Relaxed structures: Mn3Co2PtNi2

In Mn3Co2PtNi2, every Ni atom was replaced by Cu, Ru or Ir. Each began in the structure of Mn3Co2PtNi2, and the atoms and the lattice relaxed within its symmetry.

Mn3Co2PtCu2 (Fmm2), spin-polarized, relaxed in r2SCAN (doubtful: it relaxed to a cell whose proportions differ from the given one's by over 8%):
{"group": "Fmm2", "cell": {"a": 6.995, "b": 7.729, "c": 7.767}, "sites": [["Co", "8d", 0.2412, 0, 0.7477], ["Cu", "8b", 0.25, 0.25, 0.0036], ["Mn", "4a", 0, 0, 0.49], ["Mn", "8c", 0, 0.2436, 0.2534], ["Pt", "4a", 0, 0, 0.0006]]}

Mn3Co2PtIr2 (Fmm2), held on the lattice of Mn3Co2PtNi2, spin-polarized, relaxed in PBEsol:
{"group": "Fmm2", "cell": {"a": 7.05, "b": 7.122, "c": 7.3}, "sites": [["Co", "8d", 0.2469, 0, 0.249], ["Ir", "8b", 0.25, 0.25, 0.4999], ["Mn", "4a", 0, 0, 0.5133], ["Mn", "8c", 0, 0.2455, 0.7455], ["Pt", "4a", 0, 0, 0.9979]]}

Mn3Co2PtIr2 (Fmm2), held on the lattice of Mn3Co2PtNi2, spin-polarized, relaxed in r2SCAN (doubtful: it relaxed to a cell whose proportions differ from the given one's by over 8%):
{"group": "Fmm2", "cell": {"a": 6.905, "b": 7.643, "c": 7.627}, "sites": [["Co", "8d", 0.2446, 0, 0.2498], ["Ir", "8b", 0.25, 0.25, 0.4989], ["Mn", "4a", 0, 0, 0.5104], ["Mn", "8c", 0, 0.2459, 0.7474], ["Pt", "4a", 0, 0, 0.9973]]}
